Computed properties of WPtPd (Imm2)

The starting structure is that of MoPt2 (Immm), with Mo replaced by W and half of the Pt replaced by Pd in one ordered arrangement.

Method
We optimised the atoms and lattice with plane-wave PBEsol, keeping the symmetry. For comparison we relaxed it with the machine-learned potential MACE-MPA-0.

Computing times, on virtual CPUs of a shared Intel Xeon (Granite Rapids) server
Method | k-points | One run
PBEsol | 14×14×14 | 1.8 min on 2 CPUs
r2SCAN | 14×14×14 | 2.7 min on 1 CPU
MACE-MPA-0 | n/a | under 1 s on 1 CPU
One run is the wall time to compute the 3-atom cell from scratch, at fixed geometry with those k-points, plus any analysis of its bands, orbitals and charges, which differs between methods.

The density of states is a broadened average over interpolated bands, and can be 20% or more from the value at the Fermi level itself. The Fermi velocity is from interpolated bands, which at times puts it 10 to 20% too low.

Structure
The crystal is orthorhombic, Imm2 (No. 44), with a = 2.756 Å, b = 3.921 Å, c = 8.203 Å. Its sites are Pd 2a (0, 0, 0.665); W 2a (0, 0, 0.999); Pt 2a (0, 0, 0.336).

Properties
Property | PBEsol | MACE-MPA-0
Formation energy (eV/atom) | −0.272 | −0.260
Volume per atom (Å³) | 14.78 | 15.32
Bulk modulus (GPa) | n/a | 296
Density of states at E_F (states/eV per atom) | 0.56 | n/a
Highest phonon at Γ (cm⁻¹) | 217 | 186
Mean Fermi velocity (10⁵ m/s) | 5.1 | n/a

It has no band gap in PBEsol, and the states at the Fermi level are mainly W d and Pt d.

Stability
At 0 K, PBEsol finds no imaginary vibration at the zone centre.